Relaxed structures: Tl2CdGeTe4

Films of Tl2CdGeTe4 with (100) faces were cut to different thicknesses. Each has the bulk's composition, and bare surfaces. The in-plane lattice was held at the bulk's, and all atoms relaxed.

Tl2CdGeTe4 (I-42m), relaxed in r2SCAN (VASP):
{"group": "I-42m", "cell": {"a": 8.575, "c": 7.163}, "sites": [["Cd", "2b", 0, 0, 0.5], ["Ge", "2a", 0, 0, 0], ["Te", "8i", 0.1712, 0.1712, 0.2235], ["Tl", "4c", 0, 0.5, 0]]}

Tl2CdGeTe4 (I-42m), relaxed in PBEsol (VASP):
{"group": "I-42m", "cell": {"a": 8.338, "c": 7.001}, "sites": [["Cd", "2b", 0, 0, 0.5], ["Ge", "2a", 0, 0, 0], ["Te", "8i", 0.178, 0.178, 0.2269], ["Tl", "4c", 0, 0.5, 0]]}

The (100) surface of Tl2CdGeTe4 (I-42m), 4.2 Å film, relaxed in r2SCAN (VASP):
8
Lattice="8.5751 0 0 0 7.163 0 0 0 15.9633" pbc="T T F"
Te 5.793 1.991 6.546
Te 2.782 5.172 6.546
Tl 0 0 7.982
Cd 4.288 0 7.982
Tl 0 3.582 7.982
Ge 4.288 3.582 7.982
Te 2.782 1.991 9.417
Te 5.793 5.172 9.417

The (100) surface of Tl2CdGeTe4 (I-42m), 4.2 Å film, relaxed in PBEsol (VASP):
8
Lattice="8.3382 0 0 0 7.0013 0 0 0 15.9633" pbc="T T F"
Te 5.662 1.933 6.516
Te 2.676 5.068 6.516
Tl 0 0 7.982
Cd 4.169 0 7.982
Tl 0 3.501 7.982
Ge 4.169 3.501 7.982
Te 2.676 1.933 9.447
Te 5.662 5.068 9.447

The (100) surface of Tl2CdGeTe4 (I-42m), 8.3 Å film, relaxed in r2SCAN (VASP):
16
Lattice="8.5751 0 0 0 7.163 0 0 0 20.1222" pbc="T T F"
Te 5.793 2.019 6.441
Te 2.782 5.144 6.441
Cd 4.288 0 7.732
Ge 4.288 3.582 7.854
Tl 0 0 8.136
Tl 0 3.582 8.18
Te 2.852 1.965 9.375
Te 5.723 5.198 9.375
Te 7.139 1.616 10.747
Te 1.436 5.547 10.747
Tl 4.288 0 11.942
Tl 4.288 3.582 11.987
Ge 0 0 12.268
Cd 0 3.582 12.39
Te 1.505 1.562 13.681
Te 7.07 5.601 13.681

The (100) surface of Tl2CdGeTe4 (I-42m), 8.3 Å film, relaxed in PBEsol (VASP):
16
Lattice="8.3382 0 0 0 7.0013 0 0 0 20.1222" pbc="T T F"
Te 5.67 1.956 6.509
Te 2.668 5.046 6.509
Cd 4.169 0 7.846
Ge 4.169 3.501 7.95
Tl 0 0 8.096
Tl 0 3.501 8.17
Te 2.711 1.901 9.477
Te 5.628 5.101 9.477
Te 6.88 1.6 10.645
Te 1.458 5.401 10.645
Tl 4.169 0 11.952
Tl 4.169 3.501 12.027
Ge 0 0 12.172
Cd 0 3.501 12.276
Te 1.501 1.545 13.613
Te 6.837 5.456 13.613

The (100) surface of Tl2CdGeTe4 (I-42m), 12.5 Å film, relaxed in r2SCAN (VASP):
24
Lattice="8.5751 0 0 0 7.163 0 0 0 24.281" pbc="T T F"
Te 5.78 2.023 6.419
Te 2.795 5.14 6.419
Cd 4.288 0 7.732
Ge 4.288 3.582 7.855
Tl 0 0 8.014
Tl 0 3.582 8.063
Te 2.83 1.955 9.339
Te 5.745 5.208 9.339
Te 7.115 1.596 10.657
Te 1.461 5.567 10.657
Ge 0 0 12.141
Tl 4.288 0 12.141
Cd 0 3.582 12.141
Tl 4.288 3.582 12.141
Te 1.461 1.596 13.624
Te 7.115 5.567 13.624
Te 5.745 1.955 14.942
Te 2.83 5.208 14.942
Tl 0 3.582 16.218
Tl 0 0 16.267
Ge 4.288 3.582 16.426
Cd 4.288 0 16.549
Te 2.795 2.023 17.862
Te 5.78 5.14 17.862

The (100) surface of Tl2CdGeTe4 (I-42m), 12.5 Å film, relaxed in PBEsol (VASP):
24
Lattice="8.3382 0 0 0 7.0013 0 0 0 24.281" pbc="T T F"
Te 5.664 1.971 6.531
Te 2.674 5.03 6.531
Cd 4.169 0 7.854
Ge 4.169 3.501 7.996
Tl 0 0 8.061
Tl 0 3.501 8.155
Te 2.693 1.874 9.476
Te 5.645 5.127 9.476
Te 6.864 1.58 10.632
Te 1.475 5.422 10.632
Ge 0 0 12.141
Tl 4.169 0 12.141
Cd 0 3.501 12.141
Tl 4.169 3.501 12.141
Te 1.475 1.58 13.649
Te 6.864 5.422 13.649
Te 5.645 1.874 14.805
Te 2.693 5.127 14.805
Tl 0 3.501 16.126
Tl 0 0 16.22
Ge 4.169 3.501 16.285
Cd 4.169 0 16.427
Te 2.674 1.971 17.75
Te 5.664 5.03 17.75
